Computed properties of ZrMo2S6 (Cm)

This crystal was built from MoS2 (R3m) by replacing 33.3% of the Mo by Nb in an ordered pattern, then replacing Nb by Zr.

VASP relaxed the cell in PBE+D3(BJ), with PBE PAW potentials (S, Zr_sv, Mo_sv), a 450 eV cutoff, Gaussian smearing of 0.1 eV.

Computing times, on virtual CPUs of a shared server
Method | k-points | One run
PBE+D3(BJ) (VASP) | 7×7×5 | not given
SCAN (GPAW) | 7×7×5 | 3.8 min on 8 CPUs
One run is the wall time to compute the 9-atom cell from scratch, at fixed geometry with those k-points, plus any analysis of its bands, orbitals and charges, which differs between methods.

The density of states is a broadened average over interpolated bands, and can be 20% or more from the value at the Fermi level itself. The formation energy's elemental references include the S8 molecule. The k-mesh alone can make changes of about 3% in the density of states, so its trend here is hardly resolved.

The crystal is monoclinic (Cm). Its primitive cell in extended XYZ format, in Å:
9
Lattice="0.0005 5.7083 0 4.9438 -2.8537 0 -1.6476 -0.9512 -5.8231" pbc="T T T"
S 3.191 -1.845 -1.541
S -0.002 3.686 -1.541
S 1.756 1.014 -1.542
S 3.296 -0.116 -4.277
S 0.102 0.059 -4.274
S 1.547 2.912 -4.277
Zr -1.645 -0.95 -5.82
Mo -0.001 1.904 -5.815
Mo 1.648 -0.953 -5.815

Property | PBE+D3(BJ)
Formation energy (eV/atom) | −1.078
Volume per atom (Å³) | 18.26
Density of states at E_F (states/eV per atom) | 0.60

It has no band gap in PBE+D3(BJ), and the states at the Fermi level are mainly Mo d and S p.